Relaxed structures: Cd2STe

One point defect at a time was put into Cd2STe: Te interstitial; H interstitial. The perfect cell has 28 atoms. Its lattice was held, and the atoms relaxed.

Cd2STe (R3m), relaxed in PBE+D4 (CP2K):
{"group": "R3m", "cell": {"a": 4.391, "c": 21.64}, "sites": [["Cd", "3a", 0, 0, 0.5091], ["Cd", "3a", 0, 0, 0.9916], ["S", "3a", 0, 0, 0.6265], ["Te", "3a", 0, 0, 0.1227]]}

A neutral Te interstitial in Cd2STe (R3m), 28-atom cell, relaxed in PBEsol (GPAW):
29
Lattice="2.1693 -6.2622 7.1203 -4.3386 -5.0098 -7.1203 6.5079 -1.2524 -7.1203" pbc="T T T"
Te 2.187 -6.049 -11.419
S 4.274 -7.605 -7.882
S -0.059 -7.406 -7.949
S 2.156 -3.722 -7.844
Cd 4.354 -11.689 -7.379
Cd -0.065 -4.942 -7.265
Cd 2.04 -8.583 -7.175
Cd 4.175 -5.137 -7.21
Te -0.013 -5.115 -4.522
Te 2.165 -8.677 -4.403
Te 4.241 -4.987 -4.409
Cd 0.031 -2.567 -3.539
Cd 0.013 -9.905 -3.254
Cd -2.202 -6.196 -3.262
Cd 6.461 -6.118 -3.3
Cd 4.402 -2.477 -3.333
Cd 4.341 -9.784 -3.2
Cd 2.13 -6.213 -3.179
S 0.003 -3.602 -1.261
S 0.152 -9.665 -0.774
S 6.356 -5.994 -0.803
S 2.328 -6.306 -0.706
Cd 2.336 -3.83 -0.053
Cd 4.459 -7.537 0.025
Cd 0.063 -7.221 -0.01
Te -0.013 -1.746 0.513
Te 2.18 -3.71 2.745
Te 0.031 -7.398 2.775
Te 4.383 -7.423 2.794

A neutral Te interstitial in Cd2STe (R3m), 28-atom cell, relaxed in PBE+D4 (CP2K):
29
Lattice="2.1956 -6.338 7.2132 -4.3911 -5.0704 -7.2132 6.5867 -1.2676 -7.2132" pbc="T T T"
Te 2.234 -6.106 -11.585
S -0.068 -7.492 -8.063
S 4.316 -7.733 -7.98
S 2.167 -3.781 -7.941
Cd -0.099 -5.003 -7.37
Cd 2.04 -8.691 -7.272
Cd 4.194 -5.239 -7.326
Te -0.014 -5.183 -4.592
Te 2.205 -8.766 -4.467
Te 4.272 -5.038 -4.492
Cd 0.04 -2.612 -3.552
Cd 6.506 -6.186 -3.351
Cd 4.491 -2.502 -3.385
Cd 0.036 -10.009 -3.294
Cd -2.228 -6.271 -3.296
Cd 4.4 -9.888 -3.23
Cd 2.151 -6.278 -3.198
S -0.018 -3.689 -1.26
S 0.161 -9.748 -0.783
S 6.41 -6.068 -0.818
S 2.384 -6.377 -0.698
Cd -2.183 -10.561 -0.355
Cd 0.081 -7.269 0.002
Cd 2.375 -3.873 -0.034
Cd 4.529 -7.656 0.056
Te 0.009 -1.75 0.499
Te 0.047 -7.489 2.818
Te 2.203 -3.765 2.798
Te 4.443 -7.513 2.857

A neutral H interstitial in Cd2STe (R3m), 28-atom cell, relaxed in PBEsol (GPAW):
29
Lattice="2.1693 -6.2622 7.1203 -4.3386 -5.0098 -7.1203 6.5079 -1.2524 -7.1203" pbc="T T T"
Te 2.058 -6.198 -11.675
S -0.071 -7.451 -8.003
S 4.29 -7.491 -8.016
S 2.198 -3.754 -8.014
Cd 2.103 -8.537 -7.279
Cd 0.078 -4.974 -7.332
Cd 4.335 -5.021 -7.313
Cd -3.559 -5.431 -7.148
Te 2.141 -8.746 -4.517
Te -0.059 -5.019 -4.54
Te 4.248 -5 -4.52
Cd 6.462 -6.239 -3.498
Cd -0.034 -9.983 -3.391
Cd 4.327 -9.962 -3.395
Cd 2.088 -6.257 -3.373
Cd -2.276 -6.173 -3.396
Cd 0.009 -2.539 -3.39
Cd 4.291 -2.519 -3.385
S 6.039 -6.02 -0.967
S 0.148 -9.914 -0.896
S 2.09 -6.26 -0.873
S 0.028 -2.654 -0.892
H 7.112 -6.633 -0.377
Cd -0.071 -7.45 -0.173
Cd 2.206 -3.82 -0.161
Cd 4.099 -7.616 -0.129
Te 0.01 -7.516 2.622
Te 4.305 -7.483 2.63
Te 2.143 -3.695 2.64

A neutral H interstitial in Cd2STe (R3m), 28-atom cell, relaxed in PBE+D4 (CP2K):
29
Lattice="2.1956 -6.338 7.2132 -4.3911 -5.0704 -7.2132 6.5867 -1.2676 -7.2132" pbc="T T T"
Te 2.144 -6.314 -11.868
S 4.35 -7.574 -8.092
S -0.085 -7.52 -8.102
S 2.255 -3.815 -8.114
Cd 4.428 -5.063 -7.39
Cd 0.065 -5.011 -7.425
Cd 2.113 -8.592 -7.342
Te 2.216 -8.883 -4.555
Te -0.029 -5.106 -4.598
Te 4.321 -5.071 -4.569
Cd 6.561 -6.326 -3.514
Cd 4.429 -10.151 -3.438
Cd -0.008 -10.109 -3.419
Cd 2.139 -6.36 -3.398
Cd -2.273 -6.259 -3.419
Cd 0.072 -2.599 -3.426
Cd 4.411 -2.548 -3.421
S 6.029 -6.019 -0.984
S 0.131 -10.059 -0.892
S 2.093 -6.37 -0.868
S 0.067 -2.703 -0.897
H 7.142 -6.65 -0.45
Cd 0.351 -0.208 -0.288
Cd 4.138 -7.725 -0.126
Cd -0.096 -7.578 -0.142
Cd 2.245 -3.888 -0.145
Te 0.056 -7.626 2.688
Te 4.409 -7.584 2.666
Te 2.193 -3.754 2.687
